Relaxed structures: Sr2ZnAsBi

One point defect at a time was put into Sr2ZnAsBi: Sr vacancy (10-fold site); Bi vacancy. The perfect cell has 30 atoms. Its lattice was held, and the atoms relaxed.

A neutral Sr vacancy (10-fold site) in Sr2ZnAsBi (Cmc21), 30-atom cell, relaxed in r2SCAN (doubtful: the result may have an error that comes from the set-up or the analysis):
29
Lattice="4.4761 0 7.4059 -6.7142 -9.3807 0 6.7142 -9.3807 0" pbc="T T T"
Sr -2.22 -9.572 0.179
Sr 2.251 -9.563 0.222
Sr 6.679 -9.594 0.221
Zn -0.121 -6.892 0.433
Zn -4.373 -6.946 0.529
Zn 4.466 -6.908 0.561
Bi 2.182 -6.196 1.826
Bi 0.035 -15.688 1.97
Sr -0.049 -3.632 2.04
Sr -2.216 -13.015 2.061
Sr 2.262 -12.977 2.052
Bi -2.227 -6.353 2.071
As 2.235 -1.414 2.216
As 0.033 -10.718 2.265
As 4.448 -10.688 2.272
Sr -2.261 -9.265 3.915
Sr 6.761 -9.234 3.902
Sr 2.216 -8.853 3.902
Zn 2.232 -2.459 4.401
Zn 0.019 -11.655 4.487
Zn 4.46 -11.595 4.508
Sr 4.569 -15.196 5.622
Sr 6.653 -5.801 5.603
Bi 2.252 -12.545 5.797
Bi 6.719 -12.527 5.788
Bi 4.459 -3.169 5.782
As -0.072 -8.199 5.925
As 4.546 -8.197 5.861
As 8.967 -8.039 5.861

A neutral Sr vacancy (10-fold site) in Sr2ZnAsBi (Cmc21), 30-atom cell, relaxed in PBEsol (doubtful: the result may have an error that comes from the set-up or the analysis):
29
Lattice="4.4427 0 7.3019 -6.6641 -9.2417 0 6.6641 -9.2417 0" pbc="T T T"
Sr -2.238 -9.505 0.122
Sr 2.301 -9.486 0.181
Sr 6.575 -9.495 0.176
Zn -4.366 -6.963 0.535
Zn -0.075 -7.04 0.498
Zn 4.453 -6.832 0.578
Bi 2.148 -6.039 1.709
Bi 0.061 -15.42 1.92
Bi -2.212 -6.282 1.985
Sr -2.163 -12.824 2.05
Sr -0.118 -3.57 2.056
As 2.21 -1.432 2.11
Sr 2.273 -12.746 2.153
As 0.045 -10.517 2.227
As 4.42 -10.47 2.313
Sr -2.288 -9.14 3.791
Sr 6.81 -9.059 3.758
Sr 2.152 -8.633 3.759
Zn 2.2 -2.422 4.332
Zn 0.03 -11.268 4.57
Zn 4.413 -10.883 4.784
Sr 4.543 -15.006 5.537
Sr 6.593 -5.732 5.523
Bi 2.274 -12.395 5.705
Bi 6.642 -12.366 5.691
As 4.522 -8.284 5.699
As 8.902 -7.916 5.739
Bi 4.413 -3.155 5.693
As -0.103 -8.201 5.783

A neutral Bi vacancy in Sr2ZnAsBi (Cmc21), 30-atom cell, relaxed in r2SCAN:
29
Lattice="4.4761 0 7.4059 -6.7142 -9.3807 0 6.7142 -9.3807 0" pbc="T T T"
Sr 2.235 -9.673 0.073
Sr -2.207 -9.546 0.143
Sr 6.675 -9.536 0.166
Zn -4.488 -7.014 0.711
Zn 4.146 -6.88 0.737
Zn 0.347 -6.954 0.815
Bi -0.081 -15.693 1.957
Sr -2.175 -12.995 1.964
Bi -2.18 -6.328 2.025
Sr -0.05 -3.63 2.018
Sr 2.228 -13.033 2.062
As 2.239 -1.446 2.143
As 0.023 -10.697 2.186
As 4.452 -10.73 2.171
Sr 6.732 -9.206 3.839
Sr 2.257 -9.02 3.764
Sr -2.275 -9.211 3.874
Zn 0.032 -11.693 4.403
Zn 4.446 -11.705 4.402
Zn 2.242 -2.426 4.369
Sr 6.715 -5.801 5.593
Sr 4.43 -15.178 5.716
Bi 6.704 -12.57 5.666
Bi 2.232 -12.485 5.74
Bi 4.499 -3.108 5.71
As 8.912 -8.064 5.909
As 0.021 -8.006 5.869
As 4.493 -8.03 5.886
Sr 2.299 -5.741 6.026

A neutral Bi vacancy in Sr2ZnAsBi (Cmc21), 30-atom cell, relaxed in PBEsol:
29
Lattice="4.4427 0 7.3019 -6.6641 -9.2417 0 6.6641 -9.2417 0" pbc="T T T"
Sr 2.219 -9.57 0.032
Sr -2.198 -9.421 0.096
Sr 6.631 -9.401 0.141
Zn -4.448 -6.935 0.704
Zn 0.35 -6.961 0.849
Zn 4.085 -6.885 0.793
Bi -0.091 -15.455 1.929
Sr -2.152 -12.791 1.979
Bi -2.15 -6.231 2.005
Sr -0.054 -3.566 2.023
Sr 2.214 -12.831 2.074
As 0.027 -10.507 2.127
As 4.415 -10.546 2.116
As 2.224 -1.414 2.084
Sr 2.243 -8.775 3.616
Sr -2.264 -9.071 3.793
Sr 6.689 -9.064 3.753
Zn 2.223 -2.339 4.343
Zn 0.053 -11.424 4.382
Zn 4.397 -11.43 4.39
Sr 6.663 -5.729 5.526
Bi 6.643 -12.42 5.584
Bi 4.481 -3.067 5.646
Sr 4.39 -14.963 5.651
Bi 2.213 -12.334 5.684
As 0.023 -7.905 5.744
As 8.841 -7.967 5.802
As 4.461 -7.945 5.768
Sr 2.293 -5.654 5.955
